CsMo3Te3 (P63/m)

The starting structure is a calculated one from the Open Quantum Materials Database.

The geometry is from r2SCAN (our DFT code, 500 eV cutoff) under symmetry constraints. Values from PBEsol (our DFT code) and the machine-learned potential SevenNet-l3i5+D3(BJ) follow a separate relaxation.

Computing times, on virtual CPUs of a shared AMD EPYC server
Method | k-points | One run
r2SCAN (our DFT code) | 3×3×6 | 82 s on 1 CPU
r2SCAN (VASP) | 3×3×6 | not given
PBEsol (our DFT code) | 3×3×6 | 35 s on 1 CPU
MS-PBEl (VASP) | 3×3×6 | not given
revTPSS (VASP) | 3×3×6 | not given
HSE12s+SOC (our DFT code) | 2×2×4 | 3.7 min on 8 CPUs
SevenNet-l3i5+D3(BJ) | n/a | under 1 s on 1 CPU
One run is the wall time to compute the 14-atom cell from scratch, at fixed geometry with those k-points, plus any analysis of its bands, orbitals and charges, which differs between methods. Semilocal runs correct the energies, forces and stresses of HSE12s+SOC (our DFT code) for a coarse k-mesh, and a single run's time leaves them out.

The crystal is hexagonal (P63/m). Its primitive cell in POSCAR format:
CsMo3Te3
1.0
10.3371 0 0
-5.1686 8.9522 0
0 0 4.6075
Mo Te Cs
6 6 2
Direct
0.8428 0.9777 0.75
0.1572 0.0223 0.25
0.9777 0.1349 0.25
0.0223 0.8651 0.75
0.1349 0.1572 0.75
0.8651 0.8428 0.25
0.7109 0.663 0.75
0.2891 0.337 0.25
0.663 0.952 0.25
0.337 0.048 0.75
0.952 0.2891 0.75
0.048 0.7109 0.25
0.3333 0.6667 0.75
0.6667 0.3333 0.25

Property | r2SCAN | PBEsol | SevenNet-l3i5+D3(BJ)
Formation energy (eV/atom) | −0.621 | −0.507 | −0.481
Volume per atom (Å³) | 30.46 | 28.77 | 28.67
Bulk modulus (GPa) | n/a | 27 | 27
Shear modulus (GPa) | n/a | 16 | 13
Debye temperature from elasticity (K) | n/a | 165 | 151
Highest TO phonon at Γ (cm⁻¹) | n/a | 272 | 250

It has no band gap in r2SCAN. It has none in HSE12s+SOC either. The hybrid HSE06 in our DFT code has no result, as its electronic state failed the program's own checks. The hybrid HSE06 in the program VASP has no result, as it failed a test of convergence.

At 0 K, PBEsol finds no imaginary vibration at the zone centre.